Relaxed structures: Pt7Ni4

Biaxial strain was applied to Pt7Ni4 in the (010) plane. Positive strain is tensile. Indices refer to the conventional cell of the ordered crystal (P-1). On the cubic axes of the simpler crystal in which Ni and Pt aren't told apart, (010) is of the type {421}. The atoms and the rest of the lattice relaxed, so that the only stress is the imposed one.

Pt7Ni4 (P-1), -2% biaxial strain in the (010) plane, spin-polarized, relaxed in PBEsol (VASP):
{"group": "P-1", "cell": {"a": 4.509, "b": 4.754, "c": 6.928, "alpha": 96.16, "beta": 90.25, "gamma": 98.04}, "sites": [["Ni", "2i", 0.0902, 0.5435, 0.1806], ["Ni", "2i", 0.1826, 0.0943, 0.3642], ["Pt", "1a", 0, 0, 0], ["Pt", "2i", 0.2636, 0.643, 0.5407], ["Pt", "2i", 0.3559, 0.1792, 0.7218], ["Pt", "2i", 0.4542, 0.7201, 0.9061]]}

Pt7Ni4 (P-1), -1% biaxial strain in the (010) plane, spin-polarized, relaxed in PBEsol (VASP):
{"group": "P-1", "cell": {"a": 4.555, "b": 4.706, "c": 6.999, "alpha": 96.28, "beta": 90.25, "gamma": 98.55}, "sites": [["Ni", "2i", 0.0912, 0.5437, 0.1814], ["Ni", "2i", 0.1823, 0.0941, 0.3641], ["Pt", "1a", 0, 0, 0], ["Pt", "2i", 0.2643, 0.6422, 0.5406], ["Pt", "2i", 0.3559, 0.1796, 0.7221], ["Pt", "2i", 0.4534, 0.7209, 0.9061]]}

Pt7Ni4 (P-1), +1% biaxial strain in the (010) plane, spin-polarized, relaxed in PBEsol (VASP):
{"group": "P-1", "cell": {"a": 4.622, "b": 4.648, "c": 7.14, "alpha": 90.25, "beta": 96.2, "gamma": 99.57}, "sites": [["Ni", "2i", 0.0932, 0.1816, 0.3637], ["Ni", "2i", 0.4553, 0.907, 0.8168], ["Pt", "1a", 0, 0, 0], ["Pt", "2i", 0.1798, 0.3557, 0.7225], ["Pt", "2i", 0.2779, 0.5479, 0.0938], ["Pt", "2i", 0.3598, 0.7344, 0.46]]}

Pt7Ni4 (P-1), +2% biaxial strain in the (010) plane, spin-polarized, relaxed in PBEsol (VASP):
{"group": "P-1", "cell": {"a": 4.584, "b": 4.694, "c": 7.211, "alpha": 90.25, "beta": 96.1, "gamma": 100.1}, "sites": [["Ni", "2i", 0.0927, 0.1813, 0.3634], ["Ni", "2i", 0.4547, 0.9062, 0.8157], ["Pt", "1a", 0, 0, 0], ["Pt", "2i", 0.1797, 0.3553, 0.7227], ["Pt", "2i", 0.2775, 0.5488, 0.0938], ["Pt", "2i", 0.3608, 0.7338, 0.4604]]}

Pt7Ni4 (P-1), +2% biaxial strain in the (010) plane, other dimensions held, spin-polarized, relaxed in PBEsol (VASP):
{"group": "P-1", "cell": {"a": 4.665, "b": 4.694, "c": 7.211, "alpha": 90.25, "beta": 96.38, "gamma": 99.23}, "sites": [["Ni", "2i", 0.0931, 0.1818, 0.3643], ["Ni", "2i", 0.4555, 0.9074, 0.8166], ["Pt", "1a", 0, 0, 0], ["Pt", "2i", 0.1797, 0.3559, 0.7228], ["Pt", "2i", 0.2776, 0.5472, 0.0937], ["Pt", "2i", 0.3602, 0.7345, 0.4597]]}
